Trigonal Hg2Mg4S3Se3 from first principles

Hg2Mg4S3Se3 was derived from Hg2Zn4S3Se3 (P3m1; itself made from ZnS by substitution) by replacing Zn by Mg.

VASP relaxed the cell in HSE06, with PBE PAW potentials (Mg, S, Se, Hg), a 450 eV cutoff, Gaussian smearing of 0.02 eV, 25% exact exchange screened at 0.2 1/Å, and energies, forces and stresses corrected to twice the k-points along each axis by r2SCAN's change. A copy was also relaxed with r2SCAN (VASP) and the machine-learned potential MACE-MPA-0+D3(BJ).

Computing times, on virtual CPUs of a shared AMD EPYC server
Method | k-points | One run
HSE06 (VASP) | 4×4×1 | not given
r2SCAN (VASP) | 7×7×1 | not given
GLLB-SC (GPAW) | 7×7×1 | 81 s on 2 CPUs
TASK (VASP) | 7×7×1 | not given
r2SCANh (VASP) | 4×4×1 | not given
MACE-MPA-0+D3(BJ) | n/a | under 1 s on 1 CPU
One run is the wall time to compute the 12-atom cell from scratch, at fixed geometry with those k-points, plus any analysis of its bands, orbitals and charges, which differs between methods. Semilocal runs correct the energies, forces and stresses of HSE06 (VASP) for a coarse k-mesh, and a single run's time leaves them out.

Spin-orbit coupling is left out of the properties listed below, though the crystal holds Hg. The formation energy's elemental references include the S8 molecule. The HSE06 k-mesh is coarse, which can put its gap about 0.05 eV off.

The crystal is trigonal (P3m1). Its primitive cell in POSCAR format:
Hg2Mg4S3Se3
1.0
4.1784 0 0
-2.0892 3.6186 0
0 0 20.2512
S Mg Se Hg
3 4 3 2
Direct
0.6667 0.3333 0.9506
0 0 0.7949
0.6667 0.3333 0.2874
0.6667 0.3333 0.8298
0 0 0.674
0.6667 0.3333 0.1665
0.3333 0.6667 0.504
0 0 0.4622
0.3333 0.6667 0.6311
0.3333 0.6667 0.1252
0 0 0.3305
0.3333 0.6667 0.9937

Band gap (eV): HSE06 gives 1.81, r2SCAN gives 1.23
Formation energy (eV/atom): HSE06 gives −1.049, r2SCAN gives −1.085, MACE-MPA-0+D3(BJ) gives −0.957
Volume per atom (Å³): HSE06 gives 25.52, r2SCAN gives 25.49, MACE-MPA-0+D3(BJ) gives 25.45
Bulk modulus (GPa): MACE-MPA-0+D3(BJ) gives 53

In HSE06 the gap is direct; the valence edge is mainly S p and Hg d; the conduction edge is mainly Hg s and S s. LDA in the program GPAW disagrees on the band gap, giving 0.76 eV.

At 0 K, MACE-MPA-0+D3(BJ) finds no imaginary vibration in a supercell of 48 atoms.